Computed properties of ZnPb3Te4 (P-43m)

This crystal was modelled from CdTe (F-43m) by replacing Cd by Mn, then replacing Mn by Zn, then replacing 75% of the Zn by Pb in an ordered pattern.

Our DFT code relaxed the cell in r2SCAN, with our DFT code's soft PAW datasets, plane waves to 500 eV, Gaussian smearing of 0.02 eV. A copy was also relaxed with the hybrid HSE06 (VASP), PBEsol (our DFT code) and the machine-learned potential SevenNet-l3i5+D3(BJ).

Computing times, on virtual CPUs of a shared AMD EPYC server
Method | k-points | One run
r2SCAN (our DFT code) | 5×5×5 | 71 s on 1 CPU
PBEsol (our DFT code) | 5×5×5 | 33 s on 1 CPU
TPSS (VASP) | 5×5×5 | not given
TM (VASP) | 5×5×5 | not given
HSE06 (VASP) | 3×3×3 | not given
SevenNet-l3i5+D3(BJ) | n/a | under 1 s on 1 CPU
One run is the wall time to compute the 8-atom cell from scratch, at fixed geometry with those k-points, plus any analysis of its bands, orbitals and charges, which differs between methods. Semilocal runs correct the energies, forces and stresses of HSE06 (VASP) for a coarse k-mesh, and a single run's time leaves them out.

A machine-learned potential finds that this structure, once disturbed, distorts and gains at least 102 meV per atom. Spin-orbit coupling is left out of the properties listed below, though the crystal holds Pb and Te. The HSE06 k-mesh is coarse, which can put its gap about 0.1 eV off.

The crystal is cubic, P-43m (No. 215), with a = 6.981 Å. Its sites are Pb 3d (0, 0, 1/2); Zn 1b (1/2, 1/2, 1/2); Te 4e (0.278, 0.278, 0.722). Zn has 4 Te at 2.69 Å.

Property | Method and value
Band gap (eV) | r2SCAN gives 0.04, HSE06 gives 0.33, PBEsol gives 0.00
Formation energy (eV/atom) | r2SCAN gives −0.291, HSE06 gives −0.287, PBEsol gives −0.123, SevenNet-l3i5+D3(BJ) gives −0.159
Volume per atom (Å³) | r2SCAN gives 42.53, HSE06 gives 42.72, PBEsol gives 41.23, SevenNet-l3i5+D3(BJ) gives 41.84
Harmonic-mean electron mass (m_e) | HSE06 gives 0.235
Harmonic-mean hole mass (m_e) | HSE06 gives 0.41

At 0 K, r2SCAN finds no imaginary vibration at the zone centre, though PBEsol finds it unstable against strain.